Computed properties of Sc4RhPd2Ag (R-3m)

The starting structure is a calculated one from the Alexandria database (agm004799641).

r2SCAN: meta-GGA DFT (our DFT code), gave the structure
HSE06: hybrid DFT (our DFT code), at the r2SCAN geometry
PBEsol: plane-wave DFT (our DFT code), relaxed for itself
SevenNet-0: machine-learned potential, relaxed for itself

Computing times, on virtual CPUs of a shared AMD EPYC server
Method | k-points | One run
r2SCAN (our DFT code) | 9×9×9 | 88 s on 1 CPU
r2SCAN (VASP) | 9×9×9 | not given
PBEsol (our DFT code) | 9×9×9 | 60 s on 1 CPU
r2SCAN+D3(BJ) (our DFT code) | 9×9×9 | 60 s on 1 CPU
HSE06 (our DFT code) | 9×9×9 | 45 s on 16 CPUs
HISS (our DFT code) | 9×9×9 | 46 s on 16 CPUs
SevenNet-0 | n/a | under 1 s on 1 CPU
One run is the wall time to compute the 8-atom cell from scratch, at fixed geometry with those k-points, plus any analysis of its bands, orbitals and charges, which differs between methods.

HSE06 tends to make a metal's bands too wide and its moments too large, so a GGA is often nearer to measurement. The density of states is a broadened average over interpolated bands, and can be 20% or more from the value at the Fermi level itself.

Formation energy (eV/atom): r2SCAN gives −0.803, PBEsol gives −0.767, SevenNet-0 gives −0.791
Volume per atom (Å³): r2SCAN gives 18.05, PBEsol gives 17.59, SevenNet-0 gives 18.40
Bulk modulus (GPa): PBEsol gives 120, SevenNet-0 gives 102
Density of states at E_F (states/eV per atom): r2SCAN gives 0.56, HSE06 gives 0.45, PBEsol gives 0.63
Shear modulus (GPa): PBEsol gives 43, SevenNet-0 gives 10
Debye temperature from elasticity (K): PBEsol gives 316, SevenNet-0 gives 154
Highest phonon at Γ (cm⁻¹): PBEsol gives 249, SevenNet-0 gives 174

It has no band gap in r2SCAN. It has none in HSE06 or HISS either.

At 0 K, PBEsol finds no imaginary vibration at the zone centre, though SevenNet-0 finds a vibration that is very soft or unstable.

The crystal is trigonal (R-3m). Its primitive cell in POSCAR format:
Sc4RhPd2Ag
1.0
2.3334 4.0416 0
-2.3334 4.0416 0
0 -2.6944 7.6539
Sc Rh Pd Ag
4 1 2 1
Direct
0.1203 0.1203 0.3608
0.8797 0.8797 0.6392
0.3714 0.3714 0.1143
0.6286 0.6286 0.8857
0 0 0
0.2506 0.2506 0.7519
0.7494 0.7494 0.2481
0.5 0.5 0.5